Cubic Ba2RuGaO6 from first principles

Ba2RuGaO6 was built from Ba2RuAlO6 (Fm-3m) by replacing Al by Ga.

Structure relaxed by HSE06 in our DFT code. Also run on that structure: v2-sregTM (VASP). Relaxed separately: r2SCAN (our DFT code) and the machine-learned potential MACE-MPA-0.

Computing times, on virtual CPUs of a shared AMD EPYC server
Method | k-points | One run
HSE06 (our DFT code) | 7×7×7 | 40 s on 8 CPUs
r2SCAN (our DFT code) | 7×7×7 | 50 s on 1 CPU
v2-sregTM (VASP) | 7×7×7 | not given
rSCAN (VASP) | 7×7×7 | not given
MACE-MPA-0 | n/a | under 1 s on 1 CPU
PBEsol+DMFT (w2dynamics) | 10×10×10 | not given
One run is the wall time to compute the 10-atom cell from scratch, at fixed geometry with those k-points, plus any analysis of its bands, orbitals and charges, which differs between methods. DMFT's k-points and times are for primitive cells, which can have fewer atoms, and one run covers its bands and all the iterations of its loop.

v2-sregTM is a simplified and regularised form of Tao and Mo's meta-GGA. v2-sregTM typically makes a semiconductor's gap 0.9 eV too narrow. Bulk Ba2RuGaO6 was computed with parallel spins. At its relaxed geometry under PBEsol, the lower of two antiparallel starts ends about 85 meV per magnetic atom lower, so the moment, gap and stability given are not the ground state's.

The crystal is cubic (Fm-3m). Its primitive cell in extended XYZ format, in Å:
10
Lattice="2.813 3.9782 -2.813 2.813 3.9782 2.813 5.6261 0 0" pbc="T T T"
O 4.241 3.978 -1.385
O 7.011 3.978 1.385
O 4.241 3.978 1.385
O 7.011 3.978 -1.385
O 5.626 2.02 0
O 5.626 5.937 0
Ga 0 0 0
Ru 5.626 3.978 0
Ba 2.813 1.989 0
Ba 8.439 5.967 0

Ga has 6 O at 2.02 Å; Ru has 6 O at 1.96 Å.

At 0 K, HSE06 finds no imaginary vibration at the zone centre.

Band gap (eV): HSE06 gives 2.11, r2SCAN gives 0.83, v2-sregTM gives 0.44
Formation energy (eV/atom): HSE06 gives −2.047, r2SCAN gives −2.241, MACE-MPA-0 gives −2.084
Spin moment per atom (μB): HSE06 gives 0.30, r2SCAN gives 0.30, v2-sregTM gives 0.30
Volume per atom (Å³): HSE06 gives 12.59, r2SCAN gives 12.72, MACE-MPA-0 gives 13.24
Bulk modulus (GPa): MACE-MPA-0 gives 138
Harmonic-mean electron mass (m_e): r2SCAN gives 1.160, v2-sregTM gives 1.063

Dynamical mean-field theory (PBEsol+DMFT in w2dynamics; U = 4.8 eV and J = 0.62 eV on Ru d; a static U of 8 eV on O p) describes the paramagnet at 600 K. Such results depend on U and J, and a gap is typically 0.6 eV off. The paramagnet is an insulator, whose states are 51% Ru d just below the gap and 72% just above. It has a gap of about 1.2 eV and unscreened d moments of up to 2.3 μB.